Relaxed structures: Sn5Ge4Si3

In Sn5Ge4Si3, every Si atom was replaced by C or Pb. Each began in the structure of Sn5Ge4Si3, and the atoms and the lattice relaxed within its symmetry.

Sn5Ge4Si3 (Cm), relaxed in N12 (VASP):
{"group": "Cm", "cell": {"a": 15.699, "b": 4.175, "c": 10.089, "beta": 105.85}, "sites": [["Ge", "2a", 0.0934, 0, 0.233], ["Ge", "2a", 0.191, 0.5, 0.9729], ["Ge", "2a", 0.2389, 0, 0.4313], ["Ge", "2a", 0.4728, 0.5, 0.3516], ["Si", "2a", 0.0729, 0.5, 0.0891], ["Si", "2a", 0.2567, 0.5, 0.5697], ["Si", "2a", 0.4299, 0, 0.9246], ["Sn", "2a", 0.031, 0, 0.616], ["Sn", "2a", 0.1418, 0.5, 0.706], ["Sn", "2a", 0.2954, 0, 0.0314], ["Sn", "2a", 0.3698, 0, 0.3101], ["Sn", "2a", 0.4064, 0.5, 0.7642]]}

Sn5Ge4Si3 (Cm), relaxed in HSE06 (our DFT code):
{"group": "Cm", "cell": {"a": 15.737, "b": 4.21, "c": 10.121, "beta": 105.96}, "sites": [["Ge", "2a", 0.093, 0, 0.2354], ["Ge", "2a", 0.1919, 0.5, 0.9724], ["Ge", "2a", 0.2393, 0, 0.4294], ["Ge", "2a", 0.4723, 0.5, 0.3541], ["Si", "2a", 0.0739, 0.5, 0.0908], ["Si", "2a", 0.256, 0.5, 0.5688], ["Si", "2a", 0.4289, 0, 0.9228], ["Sn", "2a", 0.0324, 0, 0.6183], ["Sn", "2a", 0.1406, 0.5, 0.7053], ["Sn", "2a", 0.2947, 0, 0.031], ["Sn", "2a", 0.3703, 0, 0.3086], ["Sn", "2a", 0.4068, 0.5, 0.7631]]}

Sn5Ge4Si3 (Cm), relaxed in HSEsol (our DFT code):
{"group": "Cm", "cell": {"a": 15.604, "b": 4.173, "c": 10.034, "beta": 105.99}, "sites": [["Ge", "2a", 0.0933, 0, 0.2358], ["Ge", "2a", 0.1918, 0.5, 0.9725], ["Ge", "2a", 0.2393, 0, 0.4293], ["Ge", "2a", 0.4724, 0.5, 0.3537], ["Si", "2a", 0.0742, 0.5, 0.0915], ["Si", "2a", 0.256, 0.5, 0.5685], ["Si", "2a", 0.4288, 0, 0.923], ["Sn", "2a", 0.0322, 0, 0.618], ["Sn", "2a", 0.1405, 0.5, 0.7053], ["Sn", "2a", 0.2944, 0, 0.0308], ["Sn", "2a", 0.3703, 0, 0.3086], ["Sn", "2a", 0.4068, 0.5, 0.7631]]}

Sn5Ge4C3 (Cm), relaxed in PBEsol (our DFT code):
{"group": "Cm", "cell": {"a": 17.769, "b": 3.219, "c": 9.63, "beta": 118.17}, "sites": [["C", "2a", 0.0463, 0.5, 0.0298], ["C", "2a", 0.2277, 0, 0.0393], ["C", "2a", 0.4557, 0, 0.9877], ["Ge", "2a", 0.0234, 0, 0.3701], ["Ge", "2a", 0.2654, 0.5, 0.9729], ["Ge", "2a", 0.3754, 0, 0.7463], ["Ge", "2a", 0.4218, 0.5, 0.0762], ["Sn", "2a", 0.0878, 0, 0.9252], ["Sn", "2a", 0.1316, 0.5, 0.2939], ["Sn", "2a", 0.2223, 0.5, 0.6626], ["Sn", "2a", 0.2851, 0, 0.3026], ["Sn", "2a", 0.4573, 0.5, 0.5933]]}

Sn5Ge4C3 (Cm), relaxed in HSE06 (our DFT code):
{"group": "Cm", "cell": {"a": 17.732, "b": 3.231, "c": 9.688, "beta": 115.97}, "sites": [["C", "2a", 0.0468, 0.5, 0.0337], ["C", "2a", 0.2251, 0, 0.0326], ["C", "2a", 0.4563, 0, 0.9915], ["Ge", "2a", 0.0164, 0, 0.3604], ["Ge", "2a", 0.2641, 0.5, 0.9666], ["Ge", "2a", 0.3815, 0, 0.7582], ["Ge", "2a", 0.4194, 0.5, 0.0759], ["Sn", "2a", 0.0884, 0, 0.9299], ["Sn", "2a", 0.1268, 0.5, 0.2897], ["Sn", "2a", 0.2303, 0.5, 0.6637], ["Sn", "2a", 0.2809, 0, 0.289], ["Sn", "2a", 0.4641, 0.5, 0.6088]]}

Sn5Ge4C3 (Cm), relaxed in HSEsol (our DFT code):
{"group": "Cm", "cell": {"a": 17.634, "b": 3.202, "c": 9.552, "beta": 116.64}, "sites": [["C", "2a", 0.0469, 0.5, 0.0327], ["C", "2a", 0.2258, 0, 0.0352], ["C", "2a", 0.4557, 0, 0.9895], ["Ge", "2a", 0.0182, 0, 0.363], ["Ge", "2a", 0.2648, 0.5, 0.969], ["Ge", "2a", 0.3794, 0, 0.7526], ["Ge", "2a", 0.4199, 0.5, 0.0756], ["Sn", "2a", 0.0884, 0, 0.9284], ["Sn", "2a", 0.1285, 0.5, 0.2927], ["Sn", "2a", 0.228, 0.5, 0.6629], ["Sn", "2a", 0.2822, 0, 0.2954], ["Sn", "2a", 0.4625, 0.5, 0.603]]}

Sn5Ge4C3 (Cm), relaxed in LDA (CP2K):
{"group": "Cm", "cell": {"a": 17.551, "b": 3.188, "c": 9.495, "beta": 117.68}, "sites": [["C", "2a", 0.0466, 0.5, 0.0311], ["C", "2a", 0.2268, 0, 0.0367], ["C", "2a", 0.4551, 0, 0.988], ["Ge", "2a", 0.0207, 0, 0.3659], ["Ge", "2a", 0.2648, 0.5, 0.9712], ["Ge", "2a", 0.3763, 0, 0.7467], ["Ge", "2a", 0.4201, 0.5, 0.0747], ["Sn", "2a", 0.0881, 0, 0.9284], ["Sn", "2a", 0.1316, 0.5, 0.2954], ["Sn", "2a", 0.2239, 0.5, 0.6632], ["Sn", "2a", 0.2843, 0, 0.3], ["Sn", "2a", 0.4617, 0.5, 0.5987]]}

Sn5Ge4Pb3 (Cm), relaxed in PBEsol (our DFT code):
{"group": "Cm", "cell": {"a": 16.535, "b": 4.482, "c": 10.77, "beta": 105.85}, "sites": [["Ge", "2a", 0.0946, 0, 0.2583], ["Ge", "2a", 0.1982, 0.5, 0.9733], ["Ge", "2a", 0.2389, 0, 0.4096], ["Ge", "2a", 0.4733, 0.5, 0.3633], ["Pb", "2a", 0.0777, 0.5, 0.1064], ["Pb", "2a", 0.2516, 0.5, 0.5586], ["Pb", "2a", 0.4164, 0, 0.906], ["Sn", "2a", 0.0389, 0, 0.6186], ["Sn", "2a", 0.1362, 0.5, 0.7168], ["Sn", "2a", 0.2882, 0, 0.0394], ["Sn", "2a", 0.374, 0, 0.307], ["Sn", "2a", 0.4119, 0.5, 0.7426]]}

Sn5Ge4Pb3 (Cm), relaxed in N12 (VASP):
{"group": "Cm", "cell": {"a": 16.632, "b": 4.51, "c": 10.83, "beta": 105.81}, "sites": [["Ge", "2a", 0.0946, 0, 0.2594], ["Ge", "2a", 0.1986, 0.5, 0.9722], ["Ge", "2a", 0.2385, 0, 0.4096], ["Ge", "2a", 0.473, 0.5, 0.3641], ["Pb", "2a", 0.0788, 0.5, 0.1074], ["Pb", "2a", 0.2519, 0.5, 0.5589], ["Pb", "2a", 0.4173, 0, 0.9063], ["Sn", "2a", 0.0385, 0, 0.6189], ["Sn", "2a", 0.1354, 0.5, 0.716], ["Sn", "2a", 0.2881, 0, 0.0383], ["Sn", "2a", 0.3735, 0, 0.306], ["Sn", "2a", 0.4118, 0.5, 0.7429]]}

Sn5Ge4Pb3 (Cm), relaxed in HSE06 (our DFT code):
{"group": "Cm", "cell": {"a": 16.604, "b": 4.494, "c": 10.78, "beta": 105.79}, "sites": [["Ge", "2a", 0.0944, 0, 0.2582], ["Ge", "2a", 0.1985, 0.5, 0.9713], ["Ge", "2a", 0.2389, 0, 0.4113], ["Ge", "2a", 0.4725, 0.5, 0.3644], ["Pb", "2a", 0.0791, 0.5, 0.1064], ["Pb", "2a", 0.2525, 0.5, 0.5601], ["Pb", "2a", 0.4184, 0, 0.9075], ["Sn", "2a", 0.0376, 0, 0.6202], ["Sn", "2a", 0.1351, 0.5, 0.714], ["Sn", "2a", 0.2888, 0, 0.0368], ["Sn", "2a", 0.3729, 0, 0.3051], ["Sn", "2a", 0.4112, 0.5, 0.7448]]}

Sn5Ge4Pb3 (Cm), relaxed in HSEsol (our DFT code):
{"group": "Cm", "cell": {"a": 16.422, "b": 4.443, "c": 10.661, "beta": 105.83}, "sites": [["Ge", "2a", 0.0943, 0, 0.2579], ["Ge", "2a", 0.1984, 0.5, 0.9716], ["Ge", "2a", 0.239, 0, 0.4111], ["Ge", "2a", 0.4726, 0.5, 0.364], ["Pb", "2a", 0.079, 0.5, 0.1063], ["Pb", "2a", 0.2522, 0.5, 0.5598], ["Pb", "2a", 0.4182, 0, 0.9076], ["Sn", "2a", 0.0378, 0, 0.6199], ["Sn", "2a", 0.1353, 0.5, 0.7144], ["Sn", "2a", 0.2888, 0, 0.0372], ["Sn", "2a", 0.3732, 0, 0.3056], ["Sn", "2a", 0.4113, 0.5, 0.7445]]}

Sn5Ge4Pb3 (Cm), relaxed in LDA (CP2K):
{"group": "Cm", "cell": {"a": 16.232, "b": 4.39, "c": 10.509, "beta": 105.84}, "sites": [["Ge", "2a", 0.0941, 0, 0.2566], ["Ge", "2a", 0.1986, 0.5, 0.9711], ["Ge", "2a", 0.2389, 0, 0.4121], ["Ge", "2a", 0.4722, 0.5, 0.3637], ["Pb", "2a", 0.0793, 0.5, 0.1054], ["Pb", "2a", 0.2526, 0.5, 0.5608], ["Pb", "2a", 0.4195, 0, 0.9088], ["Sn", "2a", 0.037, 0, 0.621], ["Sn", "2a", 0.135, 0.5, 0.7125], ["Sn", "2a", 0.2897, 0, 0.0367], ["Sn", "2a", 0.3727, 0, 0.3051], ["Sn", "2a", 0.4106, 0.5, 0.7462]]}
